Relaxed structures: Nb2WSe2Te4

One point defect at a time was put into Nb2WSe2Te4: W-on-Te antisite (site 3 of 4); W-on-Te antisite (site 4 of 4); Se-on-W antisite. The perfect cell has 36 atoms. Its lattice was held, and the atoms relaxed.

Nb2WSe2Te4 (P3m1), relaxed in r2SCAN+rVV10:
{"group": "P3m1", "cell": {"a": 3.529, "c": 21.432}, "sites": [["Nb", "1a", 0, 0, 0.9954], ["Nb", "1b", "1/3", "2/3", 0.3286], ["Se", "1b", "1/3", "2/3", 0.5721], ["Se", "1b", "1/3", "2/3", 0.7206], ["Te", "1a", 0, 0, 0.2408], ["Te", "1a", 0, 0, 0.4169], ["Te", "1b", "1/3", "2/3", 0.0831], ["Te", "1b", "1/3", "2/3", 0.9068], ["W", "1a", 0, 0, 0.6463]]}

Nb2WSe2Te4 (P3m1), relaxed in rVV10:
{"group": "P3m1", "cell": {"a": 3.576, "c": 21.437}, "sites": [["Nb", "1a", 0, 0, 0.0068], ["Nb", "1b", "1/3", "2/3", 0.6709], ["Se", "1b", "1/3", "2/3", 0.2764], ["Se", "1b", "1/3", "2/3", 0.4277], ["Te", "1a", 0, 0, 0.5811], ["Te", "1a", 0, 0, 0.7603], ["Te", "1b", "1/3", "2/3", 0.0968], ["Te", "1b", "1/3", "2/3", 0.9175], ["W", "1a", 0, 0, 0.352]]}

A neutral W-on-Te antisite (site 3 of 4) in Nb2WSe2Te4 (P3m1), 36-atom cell, relaxed in r2SCAN+rVV10:
{"group": "P3m1", "cell": {"a": 7.058, "c": 21.432}, "sites": [["Nb", "1a", 0, 0, 0.3289], ["Nb", "1b", "1/3", "2/3", 0.9962], ["Nb", "3d", 0.3033, 0.1517, 0.9995], ["Nb", "3d", 0.5063, 0.0126, 0.3267], ["Se", "1a", 0, 0, 0.5712], ["Se", "1a", 0, 0, 0.7195], ["Se", "3d", 0.0004, 0.5002, 0.5713], ["Se", "3d", 0.5001, 0.0001, 0.7199], ["Te", "1a", 0, 0, 0.9005], ["Te", "1b", "1/3", "2/3", 0.2423], ["Te", "1b", "1/3", "2/3", 0.4115], ["Te", "3d", 0.0009, 0.5005, 0.9112], ["Te", "3d", 0.0034, 0.5017, 0.086], ["Te", "3d", 0.329, 0.1645, 0.2384], ["Te", "3d", 0.3343, 0.1671, 0.4165], ["W", "1a", 0, 0, 0.0812], ["W", "1b", "1/3", "2/3", 0.6457], ["W", "3d", 0.3336, 0.1668, 0.6455]]}

A neutral W-on-Te antisite (site 3 of 4) in Nb2WSe2Te4 (P3m1), 36-atom cell, relaxed in rVV10:
{"group": "P3m1", "cell": {"a": 7.153, "c": 21.437}, "sites": [["Nb", "1a", 0, 0, 0.3294], ["Nb", "1b", "1/3", "2/3", 0.9936], ["Nb", "3d", 0.3031, 0.1515, 0.9972], ["Nb", "3d", 0.5006, 0.0012, 0.3273], ["Se", "1a", 0, 0, 0.5716], ["Se", "1a", 0, 0, 0.7226], ["Se", "3d", 0.0004, 0.5002, 0.5717], ["Se", "3d", 0.5001, 0.0001, 0.7233], ["Te", "1a", 0, 0, 0.8965], ["Te", "1b", "1/3", "2/3", 0.2388], ["Te", "1b", "1/3", "2/3", 0.4166], ["Te", "3d", 0.0005, 0.5003, 0.9073], ["Te", "3d", 0.0032, 0.5016, 0.0849], ["Te", "3d", 0.33, 0.165, 0.2383], ["Te", "3d", 0.3348, 0.1674, 0.4177], ["W", "1a", 0, 0, 0.0801], ["W", "1b", "1/3", "2/3", 0.6476], ["W", "3d", 0.3337, 0.1668, 0.6473]]}

A neutral W-on-Te antisite (site 4 of 4) in Nb2WSe2Te4 (P3m1), 36-atom cell, relaxed in r2SCAN+rVV10:
{"group": "P3m1", "cell": {"a": 7.058, "c": 21.432}, "sites": [["Nb", "1a", 0, 0, 0.3289], ["Nb", "1b", "1/3", "2/3", 0.992], ["Nb", "3d", 0.3048, 0.1524, 0.9888], ["Nb", "3d", 0.5024, 0.0048, 0.3295], ["Se", "1a", 0, 0, 0.5762], ["Se", "1a", 0, 0, 0.7255], ["Se", "3d", 0.0007, 0.5003, 0.7238], ["Se", "3d", 0.5004, 0.0008, 0.5753], ["Te", "1a", 0, 0, 0.087], ["Te", "1b", "1/3", "2/3", 0.2424], ["Te", "1b", "1/3", "2/3", 0.4166], ["Te", "3d", 0.0013, 0.5006, 0.0769], ["Te", "3d", 0.0027, 0.5014, 0.9016], ["Te", "3d", 0.3325, 0.1662, 0.418], ["Te", "3d", 0.3341, 0.1671, 0.2411], ["W", "1a", 0, 0, 0.9082], ["W", "1b", "1/3", "2/3", 0.6494], ["W", "3d", 0.3336, 0.1668, 0.6502]]}

A neutral W-on-Te antisite (site 4 of 4) in Nb2WSe2Te4 (P3m1), 36-atom cell, relaxed in rVV10:
{"group": "P3m1", "cell": {"a": 7.153, "c": 21.437}, "sites": [["Nb", "1a", 0, 0, 0.3296], ["Nb", "1b", "1/3", "2/3", 0.9905], ["Nb", "3d", 0.0071, 0.5036, 0.3298], ["Nb", "3d", 0.3047, 0.1524, 0.987], ["Se", "1a", 0, 0, 0.5761], ["Se", "1a", 0, 0, 0.7284], ["Se", "3d", 0.0008, 0.5004, 0.7263], ["Se", "3d", 0.5006, 0.0011, 0.575], ["Te", "1a", 0, 0, 0.087], ["Te", "1b", "1/3", "2/3", 0.2382], ["Te", "1b", "1/3", "2/3", 0.4214], ["Te", "3d", 0.001, 0.5005, 0.0768], ["Te", "3d", 0.0026, 0.5013, 0.8986], ["Te", "3d", 0.3337, 0.1669, 0.4191], ["Te", "3d", 0.3348, 0.1674, 0.2411], ["W", "1a", 0, 0, 0.9052], ["W", "1b", "1/3", "2/3", 0.6503], ["W", "3d", 0.3336, 0.1668, 0.6514]]}
